Computed properties of W2MoN3 (Amm2)

The starting structure is that of WN (P-6m2), with 1/3 of the W replaced by Mo in one ordered arrangement.

We optimised the atoms and lattice with plane-wave PBE in VASP, keeping the symmetry. For comparison we relaxed it with the machine-learned potential MACE-MPA-0.

Computing times, on virtual CPUs of a shared server
Method | k-points | One run
PBE (VASP) | 12×12×12 | 4.1 min on 1 CPU
r2SCAN (VASP) | 12×12×12 | 3.1 min on 4 CPUs
MACE-MPA-0 | n/a | under 1 s on 1 CPU
One run is the wall time to compute the 6-atom cell from scratch, at fixed geometry with those k-points, plus any analysis of its bands, orbitals and charges, which differs between methods.

The density of states is a broadened average over interpolated bands, and can be 20% or more from the value at the Fermi level itself.

The crystal is orthorhombic (Amm2). Its primitive cell in extended XYZ format, in Å:
6
Lattice="0 0 -2.8721 0 -2.8876 0 -7.4697 0 1.436" pbc="T T T"
N -6.606 0 0
N -4.158 0 -1.436
N -1.686 0 0
Mo -7.45 -1.444 -1.436
W -4.992 -1.444 0
W -2.497 -1.444 -1.436

Property | PBE | MACE-MPA-0
Formation energy (eV/atom) | −0.177 | −0.311
Volume per atom (Å³) | 10.32 | 9.85
Bulk modulus (GPa) | n/a | 455
Density of states at E_F (states/eV per atom) | 0.54 | n/a
Highest phonon at Γ (cm⁻¹) | n/a | 584

It has no band gap in PBE, and the states at the Fermi level are mainly W d and Mo d.

At 0 K, local-orbital BLYP in the program SIESTA finds no imaginary vibration at the zone centre.